Relaxed structures: ZrTi2N3

In ZrTi2N3, one Zr atom in 5 was replaced by Mo or Hf. All runs used one cell of 30 atoms, in which the atoms and the lattice relaxed.

Mo substituting for Zr in ZrTi2N3 (I4/mmm), 1 in 5, relaxed in PBEsol (VASP):
{"group": "I4/m", "cell": {"a": 6.85, "c": 12.931}, "sites": [["Mo", "2a", 0, 0, 0], ["N", "2b", 0, 0, 0.5], ["N", "4e", 0, 0, 0.1681], ["N", "8h", 0.1008, 0.2996, 0], ["N", "16i", 0.1005, 0.3012, 0.3293], ["Ti", "4e", 0, 0, 0.3267], ["Ti", "16i", 0.1019, 0.2994, 0.1711], ["Zr", "8h", 0.1055, 0.303, 0.5]]}

Hf substituting for Zr in ZrTi2N3 (I4/mmm), 1 in 5, relaxed in PBEsol (VASP):
{"group": "I4/m", "cell": {"a": 6.878, "c": 13.004}, "sites": [["Hf", "2a", 0, 0, 0], ["N", "2b", 0, 0, 0.5], ["N", "4e", 0, 0, 0.1683], ["N", "8h", 0.0993, 0.2967, 0], ["N", "16i", 0.0998, 0.3, 0.33], ["Ti", "4e", 0, 0, 0.3265], ["Ti", "16i", 0.0999, 0.3, 0.1733], ["Zr", "8h", 0.0989, 0.2999, 0.5]]}
